Relaxed structures: InSe

In InSe, one Se atom in 16 (site 2 of 2) was replaced by P, I or Bi. All runs used one cell of 32 atoms, in which the atoms and the lattice relaxed.

P substituting for Se (site 2 of 2) in InSe (P-6m2), 1 in 16, spin-polarized, relaxed in PBE+D3(BJ) (GPAW):
{"group": "P3m1", "cell": {"a": 8.084, "c": 16.221}, "sites": [["In", "1a", 0, 0, 0.0845], ["In", "1a", 0, 0, 0.913], ["In", "1b", "1/3", "2/3", 0.4147], ["In", "1b", "1/3", "2/3", 0.5861], ["In", "3d", 0.001, 0.5005, 0.0837], ["In", "3d", 0.0019, 0.5009, 0.9121], ["In", "3d", 0.3139, 0.1569, 0.5905], ["In", "3d", 0.3333, 0.1666, 0.4184], ["P", "1a", 0, 0, 0.6662], ["Se", "1a", 0, 0, 0.3387], ["Se", "1c", "2/3", "1/3", 0.1611], ["Se", "1c", "2/3", "1/3", 0.8356], ["Se", "3d", 0.1657, 0.3315, 0.8339], ["Se", "3d", 0.1668, 0.3337, 0.1625], ["Se", "3d", 0.5007, 0.0014, 0.6607], ["Se", "3d", 0.501, 0.002, 0.3382]]}

I substituting for Se (site 2 of 2) in InSe (P-6m2), 1 in 16, spin-polarized, relaxed in PBE+D3(BJ) (GPAW):
{"group": "P3m1", "cell": {"a": 8.108, "c": 16.604}, "sites": [["I", "1a", 0, 0, 0.6591], ["In", "1a", 0, 0, 0.0861], ["In", "1a", 0, 0, 0.9187], ["In", "1b", "1/3", "2/3", 0.4156], ["In", "1b", "1/3", "2/3", 0.584], ["In", "3d", 0.3345, 0.1673, 0.4112], ["In", "3d", 0.3835, 0.1917, 0.5769], ["In", "3d", 0.5005, 0.001, 0.086], ["In", "3d", 0.5007, 0.0013, 0.9183], ["Se", "1a", 0, 0, 0.3365], ["Se", "1c", "2/3", "1/3", 0.1634], ["Se", "1c", "2/3", "1/3", 0.8405], ["Se", "3d", 0.003, 0.5015, 0.3369], ["Se", "3d", 0.0063, 0.5032, 0.6652], ["Se", "3d", 0.1668, 0.3336, 0.1621], ["Se", "3d", 0.1668, 0.3337, 0.8421]]}

Bi substituting for Se (site 2 of 2) in InSe (P-6m2), 1 in 16, spin-polarized, relaxed in PBE+D3(BJ) (GPAW):
{"group": "P3m1", "cell": {"a": 8.103, "c": 16.609}, "sites": [["Bi", "1a", 0, 0, 0.6849], ["In", "1a", 0, 0, 0.0883], ["In", "1a", 0, 0, 0.9211], ["In", "1b", "1/3", "2/3", 0.4131], ["In", "1b", "1/3", "2/3", 0.5813], ["In", "3d", 0.324, 0.162, 0.5796], ["In", "3d", 0.3354, 0.1677, 0.4121], ["In", "3d", 0.5006, 0.0013, 0.0862], ["In", "3d", 0.5012, 0.0024, 0.9184], ["Se", "1a", 0, 0, 0.3362], ["Se", "1c", "2/3", "1/3", 0.1632], ["Se", "1c", "2/3", "1/3", 0.84], ["Se", "3d", 0.0015, 0.5008, 0.3349], ["Se", "3d", 0.1664, 0.3329, 0.8432], ["Se", "3d", 0.1675, 0.3349, 0.1624], ["Se", "3d", 0.5014, 0.0028, 0.6539]]}
